Relaxed structures: MgZnO2

One point defect at a time was put into MgZnO2: O vacancy; Zn-on-Mg antisite; Zn vacancy. The perfect cell has 28 atoms. Its lattice was held, and the atoms relaxed.

A neutral O vacancy in MgZnO2 (R-3m), 28-atom cell, relaxed in r2SCAN (VASP):
{"group": "R3", "cell": {"a": 7.939, "c": 14.628}, "sites": [["Mg", "3a", 0, 0, 0.0011], ["Mg", "9b", 0.0517, 0.2499, 0.6624], ["Mg", "9b", 0.1399, 0.7109, 0.0008], ["O", "3a", 0, 0, 0.2539], ["O", "9b", 0.0479, 0.2396, 0.4159], ["O", "9b", 0.0534, 0.2407, 0.9215], ["O", "9b", 0.1435, 0.7162, 0.7488], ["O", "9b", 0.1468, 0.7152, 0.2562], ["Zn", "3a", 0, 0, 0.5026], ["Zn", "9b", 0.052, 0.2396, 0.1682], ["Zn", "9b", 0.1648, 0.7079, 0.491]]}

A neutral Zn-on-Mg antisite in MgZnO2 (R-3m), 28-atom cell, relaxed in r2SCAN (VASP):
{"group": "R-3", "cell": {"a": 7.939, "c": 14.628}, "sites": [["Mg", "18f", 0.0476, 0.2383, 0.6668], ["O", "6c", 0, 0, 0.2525], ["O", "18f", 0.0466, 0.2376, 0.4138], ["O", "18f", 0.0482, 0.2411, 0.9182], ["Zn", "3a", 0, 0, 0], ["Zn", "3b", 0, 0, 0.5], ["Zn", "18f", 0.0496, 0.2381, 0.1665]]}

A neutral Zn vacancy in MgZnO2 (R-3m), 28-atom cell, spin-polarized, relaxed in r2SCAN (VASP):
{"group": "R-3", "cell": {"a": 7.939, "c": 14.628}, "sites": [["Mg", "3a", 0, 0, 0], ["Mg", "18f", 0.0507, 0.2331, 0.6623], ["O", "6c", 0, 0, 0.2529], ["O", "18f", 0.0428, 0.235, 0.9177], ["O", "18f", 0.0507, 0.2555, 0.4103], ["Zn", "18f", 0.054, 0.2482, 0.1678]]}
